Relaxed structures: AgTaO3

In AgTaO3, every Ta atom was replaced by N, P or Sb. Each began in the structure of AgTaO3, and the atoms and the lattice relaxed within its symmetry.

AgNO3 (R-3c), unstable to distortion according to a learned potential, relaxed in r2SCAN (VASP):
{"group": "R-3c", "cell": {"a": 5.096, "c": 12.379}, "sites": [["Ag", "6a", 0, 0, 0.25], ["N", "6b", 0, 0, 0], ["O", "18e", 0, 0.4141, 0.75]]}

AgPO3 (R-3c), unstable to distortion according to a learned potential, relaxed in PBEsol (GPAW):
{"group": "R-3c", "cell": {"a": 5.045, "c": 12.424}, "sites": [["Ag", "6a", 0, 0, 0.25], ["O", "18e", 0, 0.4411, 0.75], ["P", "6b", 0, 0, 0]]}

AgSbO3 (R-3c), relaxed in r2SCAN (VASP):
{"group": "R-3c", "cell": {"a": 5.514, "c": 13.57}, "sites": [["Ag", "6a", 0, 0, 0.25], ["O", "18e", 0, 0.4212, 0.75], ["Sb", "6b", 0, 0, 0]]}

AgSbO3 (R-3c), relaxed in PBEsol (GPAW):
{"group": "R-3c", "cell": {"a": 5.512, "c": 13.576}, "sites": [["Ag", "6a", 0, 0, 0.25], ["O", "18e", 0, 0.4117, 0.75], ["Sb", "6b", 0, 0, 0]]}
